Crystal record: SrCaBr4 (R-3m)

This crystal was modelled from SrCaCl4 (R-3m; itself made from CaF2 by substitution) by replacing Cl by Br.

Method
PBE: plane-wave DFT (Quantum ESPRESSO), gave the structure
HSE06@PBE: hybrid DFT (GPAW), at the PBE geometry
MACE-MPA-0: machine-learned potential, relaxed for itself
SCAN: meta-GGA DFT (VASP), at the PBE geometry

Computing times, on virtual CPUs of a shared server
Method | k-points | One run
PBE (Quantum ESPRESSO) | 6×6×6 | 3.1 min on 2 CPUs
SCAN (VASP) | 6×6×6 | not given
HSE06@PBE (GPAW) | 3×3×3 | not given
MACE-MPA-0 | n/a | under 1 s on 1 CPU
One run is the wall time to compute the 6-atom cell from scratch, at fixed geometry with those k-points, plus any analysis of its bands, orbitals and charges, which differs between methods.

The HSE06@PBE k-mesh misses a band edge, which was reached by a step of 0.27 eV along the PBE bands. The formation energy's elemental references include the Br2 molecule.

Structure
The crystal is trigonal (R-3m). Its primitive cell in extended XYZ format, in Å:
6
Lattice="2.5932 4.4915 0 -2.5932 4.4915 0 0 -2.9943 8.3888" pbc="T T T"
Br 0 0 3.072
Br 0 2.994 0.971
Br 0 2.994 7.418
Br 0 5.989 5.317
Ca 0 0 0
Sr 0 2.994 4.194

Sr has 8 Br at 3.20 to 3.22 Å; Ca has 8 Br at 3.07 to 3.15 Å.

Properties
Property | Method and value
Band gap (eV) | PBE gives 4.01, HSE06@PBE gives 5.07, SCAN gives 4.62
Formation energy (eV/atom) | PBE gives −2.150, MACE-MPA-0 gives −2.209
Volume per atom (Å³) | PBE gives 32.57, MACE-MPA-0 gives 32.46
Bulk modulus (GPa) | MACE-MPA-0 gives 30

In PBE the gap is indirect; the valence edge is mainly Br p; the conduction edge is mainly Sr s, Ca s and Br s.

Stability
At 0 K, MACE-MPA-0 finds a vibration that is very soft or unstable.